Relaxed structures: KLu2NbO6

In KLu2NbO6, every Lu atom was replaced by Al, Sc or Y. Each began in the structure of KLu2NbO6, and the atoms and the lattice relaxed within its symmetry.

KLu2NbO6 (R3), relaxed in OFR2 (VASP):
{"group": "R3", "cell": {"a": 5.637, "c": 15.142}, "sites": [["K", "3a", 0, 0, 0.9718], ["Lu", "3a", 0, 0, 0.2019], ["Lu", "3a", 0, 0, 0.7132], ["Nb", "3a", 0, 0, 0.5111], ["O", "9b", 0.0226, 0.3545, 0.1179], ["O", "9b", 0.1236, 0.7532, 0.2705]]}

KAl2NbO6 (R3), relaxed in PBEsol (our DFT code):
{"group": "R3", "cell": {"a": 5.162, "c": 13.676}, "sites": [["Al", "3a", 0, 0, 0.293], ["Al", "3a", 0, 0, 0.7926], ["K", "3a", 0, 0, 0.0346], ["Nb", "3a", 0, 0, 0.4983], ["O", "9b", 0.0201, 0.5463, 0.058], ["O", "9b", 0.0294, 0.3379, 0.8813]]}

KAl2NbO6 (R3), relaxed in OFR2 (VASP):
{"group": "R3", "cell": {"a": 5.163, "c": 13.666}, "sites": [["Al", "3a", 0, 0, 0.293], ["Al", "3a", 0, 0, 0.7927], ["K", "3a", 0, 0, 0.0347], ["Nb", "3a", 0, 0, 0.4986], ["O", "9b", 0.0199, 0.5453, 0.0579], ["O", "9b", 0.0303, 0.3377, 0.8813]]}

KSc2NbO6 (R3), relaxed in OFR2 (VASP):
{"group": "R3", "cell": {"a": 5.467, "c": 14.709}, "sites": [["K", "3a", 0, 0, 0.9704], ["Nb", "3a", 0, 0, 0.5079], ["O", "9b", 0.0027, 0.3254, 0.4511], ["O", "9b", 0.1328, 0.7707, 0.2726], ["Sc", "3a", 0, 0, 0.2043], ["Sc", "3a", 0, 0, 0.7096]]}

KY2NbO6 (R3), relaxed in PBEsol (our DFT code):
{"group": "R3", "cell": {"a": 5.715, "c": 15.307}, "sites": [["K", "3a", 0, 0, 0.0269], ["Nb", "3a", 0, 0, 0.4885], ["O", "9b", 0.003, 0.3071, 0.5483], ["O", "9b", 0.0424, 0.5915, 0.0642], ["Y", "3a", 0, 0, 0.2866], ["Y", "3a", 0, 0, 0.7971]]}

KY2NbO6 (R3), relaxed in OFR2 (VASP):
{"group": "R3", "cell": {"a": 5.718, "c": 15.295}, "sites": [["K", "3a", 0, 0, 0.9738], ["Nb", "3a", 0, 0, 0.5113], ["O", "9b", 0.0293, 0.3589, 0.118], ["O", "9b", 0.1175, 0.7419, 0.2692], ["Y", "3a", 0, 0, 0.203], ["Y", "3a", 0, 0, 0.7136]]}

KSc2NbO6 (R3), held on the lattice of KLu2NbO6, relaxed in r2SCAN (our DFT code):
{"group": "R3", "cell": {"a": 5.655, "c": 15.211}, "sites": [["K", "3a", 0, 0, 0.9693], ["Nb", "3a", 0, 0, 0.506], ["O", "9b", 0.0123, 0.3598, 0.1193], ["O", "9b", 0.1362, 0.771, 0.2712], ["Sc", "3a", 0, 0, 0.2108], ["Sc", "3a", 0, 0, 0.7058]]}

KSc2NbO6 (R3), held on the lattice of KLu2NbO6, relaxed in PBEsol (our DFT code):
{"group": "R3", "cell": {"a": 5.633, "c": 15.149}, "sites": [["K", "3a", 0, 0, 0.0317], ["Nb", "3a", 0, 0, 0.4939], ["O", "9b", 0.0258, 0.3451, 0.214], ["O", "9b", 0.0314, 0.5612, 0.0618], ["Sc", "3a", 0, 0, 0.2943], ["Sc", "3a", 0, 0, 0.7895]]}

KSc2NbO6 (R3), held on the lattice of KLu2NbO6, relaxed in OFR2 (VASP):
{"group": "R3", "cell": {"a": 5.637, "c": 15.143}, "sites": [["K", "3a", 0, 0, 0.0313], ["Nb", "3a", 0, 0, 0.4937], ["O", "9b", 0.0237, 0.3451, 0.214], ["O", "9b", 0.0315, 0.5618, 0.0618], ["Sc", "3a", 0, 0, 0.2938], ["Sc", "3a", 0, 0, 0.7904]]}
